Relaxed structures: In2Ga3AsSb4

In In2Ga3AsSb4, every Sb atom was replaced by P or Bi. Each began in the structure of In2Ga3AsSb4, and the atoms and the lattice relaxed within its symmetry.

In2Ga3AsSb4 (R3m), relaxed in LDA (CP2K):
{"group": "R3m", "cell": {"a": 4.343, "c": 53.159}, "sites": [["As", "3a", 0, 0, 0.3513], ["Ga", "3a", 0, 0, 0.2016], ["Ga", "3a", 0, 0, 0.3972], ["Ga", "3a", 0, 0, 0.6002], ["In", "3a", 0, 0, 0.0021], ["In", "3a", 0, 0, 0.7988], ["Sb", "3a", 0, 0, 0.1523], ["Sb", "3a", 0, 0, 0.5508], ["Sb", "3a", 0, 0, 0.7464], ["Sb", "3a", 0, 0, 0.9494]]}

In2Ga3AsP4 (R3m), relaxed in r2SCAN (our DFT code):
{"group": "R3m", "cell": {"a": 4.006, "c": 49.446}, "sites": [["As", "3a", 0, 0, 0.3522], ["Ga", "3a", 0, 0, 0.2015], ["Ga", "3a", 0, 0, 0.4015], ["Ga", "3a", 0, 0, 0.5975], ["In", "3a", 0, 0, 0.8013], ["In", "3a", 0, 0, 0.9972], ["P", "3a", 0, 0, 0.1539], ["P", "3a", 0, 0, 0.5496], ["P", "3a", 0, 0, 0.7496], ["P", "3a", 0, 0, 0.9457]]}

In2Ga3AsP4 (R3m), relaxed in PBEsol (our DFT code):
{"group": "R3m", "cell": {"a": 3.993, "c": 49.272}, "sites": [["As", "3a", 0, 0, 0.3522], ["Ga", "3a", 0, 0, 0.2015], ["Ga", "3a", 0, 0, 0.4016], ["Ga", "3a", 0, 0, 0.5975], ["In", "3a", 0, 0, 0.8013], ["In", "3a", 0, 0, 0.9971], ["P", "3a", 0, 0, 0.1539], ["P", "3a", 0, 0, 0.5496], ["P", "3a", 0, 0, 0.7496], ["P", "3a", 0, 0, 0.9456]]}

In2Ga3AsP4 (R3m), relaxed in LDA (CP2K):
{"group": "R3m", "cell": {"a": 3.967, "c": 48.967}, "sites": [["As", "3a", 0, 0, 0.3522], ["Ga", "3a", 0, 0, 0.2015], ["Ga", "3a", 0, 0, 0.4016], ["Ga", "3a", 0, 0, 0.5975], ["In", "3a", 0, 0, 0.8013], ["In", "3a", 0, 0, 0.9971], ["P", "3a", 0, 0, 0.1539], ["P", "3a", 0, 0, 0.5496], ["P", "3a", 0, 0, 0.7497], ["P", "3a", 0, 0, 0.9456]]}

In2Ga3AsBi4 (R3m), relaxed in PBEsol (our DFT code):
{"group": "R3m", "cell": {"a": 4.509, "c": 54.842}, "sites": [["As", "3a", 0, 0, 0.6492], ["Bi", "3a", 0, 0, 0.0496], ["Bi", "3a", 0, 0, 0.2549], ["Bi", "3a", 0, 0, 0.4489], ["Bi", "3a", 0, 0, 0.8478], ["Ga", "3a", 0, 0, 0.3988], ["Ga", "3a", 0, 0, 0.6042], ["Ga", "3a", 0, 0, 0.7979], ["In", "3a", 0, 0, 0.2023], ["In", "3a", 0, 0, 0.9964]]}

In2Ga3AsBi4 (R3m), relaxed in LDA (CP2K):
{"group": "R3m", "cell": {"a": 4.46, "c": 54.212}, "sites": [["As", "3a", 0, 0, 0.6491], ["Bi", "3a", 0, 0, 0.0498], ["Bi", "3a", 0, 0, 0.2547], ["Bi", "3a", 0, 0, 0.4489], ["Bi", "3a", 0, 0, 0.8479], ["Ga", "3a", 0, 0, 0.3989], ["Ga", "3a", 0, 0, 0.604], ["Ga", "3a", 0, 0, 0.798], ["In", "3a", 0, 0, 0.2021], ["In", "3a", 0, 0, 0.9966]]}

In2Ga3AsBi4 (R3m), held on the lattice of In2Ga3AsSb4, relaxed in r2SCAN (our DFT code):
{"group": "R3m", "cell": {"a": 4.395, "c": 53.862}, "sites": [["As", "3a", 0, 0, 0.6493], ["Bi", "3a", 0, 0, 0.0495], ["Bi", "3a", 0, 0, 0.2549], ["Bi", "3a", 0, 0, 0.4486], ["Bi", "3a", 0, 0, 0.8475], ["Ga", "3a", 0, 0, 0.3988], ["Ga", "3a", 0, 0, 0.6044], ["Ga", "3a", 0, 0, 0.798], ["In", "3a", 0, 0, 0.2025], ["In", "3a", 0, 0, 0.9965]]}

In2Ga3AsBi4 (R3m), held on the lattice of In2Ga3AsSb4, relaxed in PBEsol (our DFT code):
{"group": "R3m", "cell": {"a": 4.379, "c": 53.599}, "sites": [["As", "3a", 0, 0, 0.3506], ["Bi", "3a", 0, 0, 0.1525], ["Bi", "3a", 0, 0, 0.5513], ["Bi", "3a", 0, 0, 0.745], ["Bi", "3a", 0, 0, 0.9505], ["Ga", "3a", 0, 0, 0.2022], ["Ga", "3a", 0, 0, 0.3956], ["Ga", "3a", 0, 0, 0.6013], ["In", "3a", 0, 0, 0.0035], ["In", "3a", 0, 0, 0.7974]]}

In2Ga3AsBi4 (R3m), held on the lattice of In2Ga3AsSb4, relaxed in LDA (CP2K):
{"group": "R3m", "cell": {"a": 4.343, "c": 53.157}, "sites": [["As", "3a", 0, 0, 0.3507], ["Bi", "3a", 0, 0, 0.1524], ["Bi", "3a", 0, 0, 0.5513], ["Bi", "3a", 0, 0, 0.7452], ["Bi", "3a", 0, 0, 0.9504], ["Ga", "3a", 0, 0, 0.2021], ["Ga", "3a", 0, 0, 0.3958], ["Ga", "3a", 0, 0, 0.6011], ["In", "3a", 0, 0, 0.0033], ["In", "3a", 0, 0, 0.7976]]}
